Relaxed structures: Zr3Ti3GeSi2

One point defect at a time was put into Zr3Ti3GeSi2: Ti vacancy; Zr vacancy. The perfect cell has 27 atoms. Its lattice was held, and the atoms relaxed.

A neutral Ti vacancy in Zr3Ti3GeSi2 (P31m), 27-atom cell, relaxed in r2SCAN:
26
Lattice="7.0684 0 3.6955 -3.5342 6.1214 3.6955 -3.5342 -6.1214 3.6955" pbc="T T T"
Ti -1.763 0 1.902
Zr 2.951 0 3.638
Zr -1.426 -2.492 3.686
Ge 0.071 0 3.706
Zr -1.426 2.492 3.686
Ti -2.629 -4.597 5.495
Si -0.026 -4.029 5.548
Si 3.533 -2.039 5.526
Ti -1.789 0 5.476
Si 3.533 2.039 5.526
Si -0.026 4.029 5.548
Ti -2.629 4.597 5.495
Si -3.518 -2.041 5.551
Ti 0.899 -1.527 5.605
Ti 0.899 1.527 5.605
Si -3.518 2.041 5.551
Zr 2.082 -3.624 7.413
Zr -1.466 -2.513 7.378
Zr -4.129 0 7.441
Zr 2.872 0 7.406
Zr -1.466 2.513 7.378
Zr 2.082 3.624 7.413
Ge -0.155 0 7.478
Ti 0.936 -1.579 9.231
Ti 0.936 1.579 9.231
Ge -0.099 0 10.997

A neutral Ti vacancy in Zr3Ti3GeSi2 (P31m), 27-atom cell, relaxed in PBEsol:
26
Lattice="7.019 0 3.654 -3.5095 6.0786 3.654 -3.5095 -6.0786 3.654" pbc="T T T"
Ti -1.753 0 1.878
Zr -1.414 -2.473 3.644
Zr 2.93 0 3.599
Zr -1.414 2.473 3.644
Ge 0.075 0 3.665
Ti -2.605 -4.567 5.421
Ti -1.781 0 5.417
Ti -2.605 4.567 5.421
Si -0.022 -4.004 5.484
Si -3.492 -2.031 5.488
Si 3.507 -2.018 5.464
Si -3.492 2.031 5.488
Si 3.507 2.018 5.464
Si -0.022 4.004 5.484
Ti 0.89 -1.517 5.555
Ti 0.89 1.517 5.555
Zr 2.069 -3.599 7.321
Zr -1.454 -2.504 7.303
Zr 2.851 0 7.326
Zr -1.454 2.504 7.303
Zr 2.069 3.599 7.321
Zr -4.097 0 7.352
Ge -0.18 0 7.421
Ti 0.939 -1.584 9.126
Ti 0.939 1.584 9.126
Ge -0.111 0 10.851

A neutral Zr vacancy in Zr3Ti3GeSi2 (P31m), 27-atom cell, relaxed in r2SCAN:
26
Lattice="7.0684 0 3.6955 -3.5342 6.1214 3.6955 -3.5342 -6.1214 3.6955" pbc="T T T"
Ge -0.027 0 0.029
Zr -1.434 -2.496 3.694
Ge -0.048 0 3.67
Zr -1.434 2.496 3.694
Si 0.011 -4.05 5.527
Si -3.528 -2.058 5.54
Ti 0.924 -1.537 5.507
Ti 5.167 0 5.507
Ti 0.924 1.537 5.507
Si -3.528 2.058 5.54
Si 0.011 4.05 5.527
Ti -2.593 -4.585 5.571
Si 3.538 -2.067 5.565
Ti -1.808 0 5.555
Si 3.538 2.067 5.565
Ti -2.593 4.585 5.571
Zr 2.092 -3.609 7.397
Zr -1.43 -2.472 7.39
Zr -4.174 0 7.366
Ge 0.013 0 7.381
Zr 2.889 0 7.428
Zr -1.43 2.472 7.39
Zr 2.092 3.609 7.397
Ti 0.893 -1.538 9.246
Ti 0.893 1.538 9.246
Ti -1.843 0 9.251

A neutral Zr vacancy in Zr3Ti3GeSi2 (P31m), 27-atom cell, relaxed in PBEsol:
26
Lattice="7.019 0 3.654 -3.5095 6.0786 3.654 -3.5095 -6.0786 3.654" pbc="T T T"
Ge -0.012 0 0.027
Ge -0.066 0 3.631
Zr -1.429 -2.481 3.654
Zr -1.429 2.481 3.654
Ti 0.922 -1.533 5.444
Ti 5.13 0 5.431
Ti 0.922 1.533 5.444
Ti -2.571 -4.549 5.515
Si 0.009 -4.022 5.473
Si -3.504 -2.046 5.479
Si 3.514 -2.05 5.494
Ti -1.808 0 5.5
Si -3.504 2.046 5.479
Si 3.514 2.05 5.494
Si 0.009 4.022 5.473
Ti -2.571 4.549 5.515
Zr 2.086 -3.584 7.312
Zr -1.428 -2.453 7.308
Zr -4.143 0 7.289
Ge 0.011 0 7.297
Zr 2.873 0 7.337
Zr -1.428 2.453 7.308
Zr 2.086 3.584 7.312
Ti 0.894 -1.535 9.137
Ti 0.894 1.535 9.137
Ti -1.832 0 9.152
